Crystal record: GaVO4 (P3121)

The starting structure is that of GaAsO4 (P3121), with As replaced by V.

Method
VASP relaxed the atoms and the lattice in PBE+U, with PBE PAW potentials (O, V_pv, Ga_d), a 520 eV cutoff, Gaussian smearing of 0.05 eV, U = 3.25 eV on V d and 5×5×2 k-points along the computed cell's own vectors. r2SCAN was run once at that geometry, with no U, from the same starting spins. The spins are collinear and spin–orbit coupling is left out, so no moment has an orbital part. An atom's moment is the part within a sphere round it, so the atoms' moments needn't add up to the cell's.

Computing times, on virtual CPUs of a shared server
Method | k-points | Work | Runs | Total CPU time
PBE+U (VASP) | 5×5×2 | 1 cell of 18 atoms, relaxed | 3 | 60 min
r2SCAN (VASP) | 5×5×2 | 1 cell of 18 atoms, fixed geometry | 1 | 43 min
A total includes any relaxation, mostly from another method's geometry, and further runs for band edges, spin states, other properties or references, whose cells and meshes can differ.

The PBE+U formation energy is against the pure elements, each relaxed by the same method but with no U on V. It includes the fitted corrections of Wang et al. (2021) that the Materials Project uses: −0.687 eV for each O and −1.700 eV for each V. In a test on known compounds, such values lay typically 0.05 eV per atom from measured enthalpies, and over 0.18 in one case of ten. It doesn't show whether the crystal is stable against other compounds.

Structure
The crystal is trigonal, P3121 (No. 152), with a = 5.453 Å, c = 12.006 Å. These and the sites are of the conventional cell, and the computed one has 18 atoms.

Element | Site | Position | Spin moment in PBE+U (μB) | Spin moment in r2SCAN (μB)
O | 6c | 0.2658, 0.4138, 0.1121 | 0.00 | 0.00
O | 6c | 0.4147, 0.2810, 0.3949 | 0.00 | 0.00
V | 3b | 0, 0.4658, 0.1667 | 0.00 | 0.00
Ga | 3a | 0.4659, 0, 1/3 | 0.00 | 0.00

Results
Net spin moment of the 18-atom cell: PBE+U gives 0.00 μB, r2SCAN gives 0.00 μB
Formation energy: PBE+U gives −2.305 eV/atom
Volume: PBE+U gives 17.17 Å³ per atom

In PBE+U the state given has no atom with a moment of 0.1 μB or more, and a gap at the computed k-points. Its spins started with sizes of 3 μB on V. The crystal was first relaxed from a start with parallel spins, and one other pattern of signs was then tried at that geometry. That ended with much the same moments as the first. An order that wasn't tried may lie lower. The relaxation kept the symmetry of the atoms and their starting spins. Any distortions of under 0.02 Å were then averaged out.